Relaxed structures: W2C

In W2C, every C atom was replaced by Si or Ge. Each began in the structure of W2C, and the atoms and the lattice relaxed within its symmetry.

W2C (P-31m), relaxed in r2SCAN (VASP):
{"group": "P-31m", "cell": {"a": 5.234, "c": 4.75}, "sites": [["C", "1a", 0, 0, 0], ["C", "2d", "1/3", "2/3", 0.5], ["W", "6k", 0, 0.3321, 0.2472]]}

W2C (P-31m), relaxed in LDA (GPAW):
{"group": "P-31m", "cell": {"a": 5.164, "c": 4.707}, "sites": [["C", "1a", 0, 0, 0], ["C", "2d", "1/3", "2/3", 0.5], ["W", "6k", 0, 0.3318, 0.2479]]}

W2C (P-31m), relaxed in TM (VASP):
{"group": "P-31m", "cell": {"a": 5.211, "c": 4.755}, "sites": [["C", "1a", 0, 0, 0], ["C", "2d", "1/3", "2/3", 0.5], ["W", "6k", 0, 0.3317, 0.2477]]}

W2Si (P-31m), relaxed in r2SCAN (VASP):
{"group": "P-31m", "cell": {"a": 5.84, "c": 5.392}, "sites": [["Si", "1a", 0, 0, 0], ["Si", "2d", "1/3", "2/3", 0.5], ["W", "6k", 0, 0.3865, 0.1876]]}

W2Si (P-31m), relaxed in PBEsol (VASP):
{"group": "P-31m", "cell": {"a": 5.73, "c": 5.534}, "sites": [["Si", "1a", 0, 0, 0], ["Si", "2d", "1/3", "2/3", 0.5], ["W", "6k", 0, 0.3886, 0.1856]]}

W2Si (P-31m), relaxed in LDA (GPAW):
{"group": "P-31m", "cell": {"a": 5.697, "c": 5.483}, "sites": [["Si", "1a", 0, 0, 0], ["Si", "2d", "1/3", "2/3", 0.5], ["W", "6k", 0, 0.389, 0.1849]]}

W2Si (P-31m), relaxed in TM (VASP):
{"group": "P-31m", "cell": {"a": 5.766, "c": 5.458}, "sites": [["Si", "1a", 0, 0, 0], ["Si", "2d", "1/3", "2/3", 0.5], ["W", "6k", 0, 0.3866, 0.1877]]}

W2Ge (P-31m), relaxed in r2SCAN (VASP) (doubtful):
{"group": "P-31m", "cell": {"a": 5.72, "c": 5.913}, "sites": [["Ge", "1a", 0, 0, 0], ["Ge", "2d", "1/3", "2/3", 0.5], ["W", "6k", 0, 0.3973, 0.1762]]}

W2Ge (P-31m), relaxed in PBEsol (VASP):
{"group": "P-31m", "cell": {"a": 5.547, "c": 6.162}, "sites": [["Ge", "1a", 0, 0, 0], ["Ge", "2d", "1/3", "2/3", 0.5], ["W", "6k", 0, 0.4013, 0.175]]}

W2Ge (P-31m), relaxed in LDA (GPAW):
{"group": "P-31m", "cell": {"a": 5.529, "c": 6.067}, "sites": [["Ge", "1a", 0, 0, 0], ["Ge", "2d", "1/3", "2/3", 0.5], ["W", "6k", 0, 0.4008, 0.1746]]}

W2Ge (P-31m), relaxed in TM (VASP):
{"group": "P-31m", "cell": {"a": 5.541, "c": 6.178}, "sites": [["Ge", "1a", 0, 0, 0], ["Ge", "2d", "1/3", "2/3", 0.5], ["W", "6k", 0, 0.4009, 0.1753]]}
